Relaxed structures: TaNiSi

One point defect at a time was put into TaNiSi: Si-on-Ni antisite; Ni-on-Ta antisite. The perfect cell has 24 atoms. Its lattice was held, and the atoms relaxed.

A neutral Si-on-Ni antisite in TaNiSi (Pnma), 24-atom cell, relaxed in r2SCAN:
24
Lattice="-6.1813 3.6669 0 6.1813 3.6669 0 0 -3.6669 -7.0122" pbc="T T T"
Ni 4.089 0.917 -6.499
Si -1.987 0.917 -6.405
Si -4.504 0.917 -6.24
Si 1.817 0.917 -6.236
Ta -0.106 -0.859 -5.774
Ta -0.106 2.693 -5.774
Ta -3.147 2.674 -4.75
Ta 3.034 2.826 -4.75
Si 4.839 0.917 -4.324
Si -1.183 0.917 -4.1
Ni 1.11 0.917 -4.056
Ni 0.96 4.584 -4.043
Ni 5.17 2.689 -2.972
Ni -1.011 2.812 -2.972
Si -4.884 2.746 -2.743
Si 1.297 2.755 -2.743
Ta -3.054 0.917 -2.305
Ta 3.158 0.917 -2.253
Ta 0.094 0.917 -1.283
Ta 0.037 4.584 -1.197
Si -1.794 2.689 -0.84
Si 4.387 2.811 -0.84
Ni -4.108 2.75 -0.524
Ni 2.073 2.75 -0.524

A neutral Si-on-Ni antisite in TaNiSi (Pnma), 24-atom cell, relaxed in PBEsol:
24
Lattice="-6.155 3.6639 0 6.155 3.6639 0 0 -3.6639 -6.9928" pbc="T T T"
Ni 4.083 0.916 -6.479
Si -1.968 0.916 -6.38
Si -4.487 0.916 -6.227
Si 1.815 0.916 -6.224
Ta -0.102 -0.858 -5.753
Ta -0.102 2.69 -5.753
Ta -3.133 2.668 -4.74
Ta 3.022 2.828 -4.74
Si 4.816 0.916 -4.312
Si -1.168 0.916 -4.078
Ni 1.123 0.916 -4.049
Ni 0.96 4.58 -4.033
Ni 5.139 2.683 -2.962
Ni -1.016 2.813 -2.962
Si -4.867 2.744 -2.739
Si 1.288 2.752 -2.739
Ta -3.044 0.916 -2.297
Ta 3.141 0.916 -2.245
Ta 0.09 0.916 -1.284
Ta 0.037 4.58 -1.196
Si -1.79 2.688 -0.834
Si 4.365 2.807 -0.834
Ni -4.102 2.748 -0.527
Ni 2.053 2.748 -0.527

A neutral Ni-on-Ta antisite in TaNiSi (Pnma), 24-atom cell, relaxed in r2SCAN (doubtful: the result may have an error that comes from the set-up or the analysis):
24
Lattice="-6.1813 3.6669 0 6.1813 3.6669 0 0 -3.6669 -7.0122" pbc="T T T"
Ni -2.188 0.917 -6.563
Ni 4.041 0.917 -6.543
Si -4.469 0.917 -6.159
Si 1.712 0.917 -6.163
Ta -0.144 -0.894 -5.778
Ta -0.144 2.728 -5.778
Ta 2.976 2.711 -4.74
Ta -3.205 2.789 -4.74
Si -1.431 0.917 -4.251
Si 4.854 0.917 -4.327
Ni 0.991 4.584 -3.959
Ni 0.879 0.917 -3.941
Ni -0.898 -0.926 -3.035
Ni -0.898 2.76 -3.035
Si -4.748 2.703 -2.653
Si 1.433 2.797 -2.653
Ni -3.012 0.917 -2.407
Ta 3.204 0.917 -2.29
Ta 0.14 0.917 -1.253
Ta 0.079 4.584 -1.217
Si -1.757 2.701 -0.877
Si 4.424 2.8 -0.877
Ni 2.17 2.736 -0.455
Ni -4.011 2.765 -0.455

A neutral Ni-on-Ta antisite in TaNiSi (Pnma), 24-atom cell, relaxed in PBEsol (doubtful: the result may have an error that comes from the set-up or the analysis):
24
Lattice="-6.155 3.6639 0 6.155 3.6639 0 0 -3.6639 -6.9928" pbc="T T T"
Ni -2.172 0.916 -6.548
Ni 4.025 0.916 -6.525
Si -4.452 0.916 -6.14
Si 1.703 0.916 -6.146
Ta -0.146 -0.892 -5.763
Ta -0.146 2.724 -5.763
Ta 2.963 2.71 -4.729
Ta -3.192 2.786 -4.729
Si 4.832 0.916 -4.319
Si -1.428 0.916 -4.24
Ni 0.88 0.916 -3.929
Ni 0.99 4.58 -3.944
Ni -0.895 -0.927 -3.032
Ni -0.895 2.759 -3.032
Si -4.724 2.701 -2.643
Si 1.431 2.794 -2.643
Ni -2.993 0.916 -2.382
Ta 3.193 0.916 -2.283
Ta 0.14 0.916 -1.251
Ta 0.078 4.58 -1.216
Si -1.751 2.697 -0.879
Si 4.404 2.799 -0.879
Ni 2.154 2.733 -0.45
Ni -4.001 2.763 -0.45
